Relaxed structures: K2Ag2SeTe

Biaxial strain was applied to K2Ag2SeTe in the (001) plane. Positive strain is tensile. The atoms and the rest of the lattice relaxed, so that the only stress is the imposed one.

K2Ag2SeTe (P4mm), -1% biaxial strain in the (001) plane, relaxed in PBEsol (GPAW):
{"group": "P4mm", "cell": {"a": 4.529, "c": 7.827}, "sites": [["Ag", "2c", 0, 0.5, 0.9927], ["K", "1a", 0, 0, 0.3475], ["K", "1b", 0.5, 0.5, 0.6718], ["Se", "1a", 0, 0, 0.7836], ["Te", "1b", 0.5, 0.5, 0.2117]]}

K2Ag2SeTe (P4mm), +1% biaxial strain in the (001) plane, relaxed in PBEsol (GPAW):
{"group": "P4mm", "cell": {"a": 4.62, "c": 7.676}, "sites": [["Ag", "2c", 0, 0.5, 0.9932], ["K", "1a", 0, 0, 0.3433], ["K", "1b", 0.5, 0.5, 0.6745], ["Se", "1a", 0, 0, 0.7861], ["Te", "1b", 0.5, 0.5, 0.2097]]}

K2Ag2SeTe (P4mm), +2% biaxial strain in the (001) plane, relaxed in PBEsol (GPAW):
{"group": "P4mm", "cell": {"a": 4.666, "c": 7.603}, "sites": [["Ag", "2c", 0, 0.5, 0.9934], ["K", "1a", 0, 0, 0.3413], ["K", "1b", 0.5, 0.5, 0.6757], ["Se", "1a", 0, 0, 0.7875], ["Te", "1b", 0.5, 0.5, 0.2086]]}

K2Ag2SeTe (P4mm), +2% biaxial strain in the (001) plane, other dimensions held, relaxed in PBEsol (GPAW):
{"group": "P4mm", "cell": {"a": 4.666, "c": 7.75}, "sites": [["Ag", "2c", 0, 0.5, 0.9935], ["K", "1a", 0, 0, 0.3401], ["K", "1b", 0.5, 0.5, 0.6772], ["Se", "1a", 0, 0, 0.7895], ["Te", "1b", 0.5, 0.5, 0.2063]]}
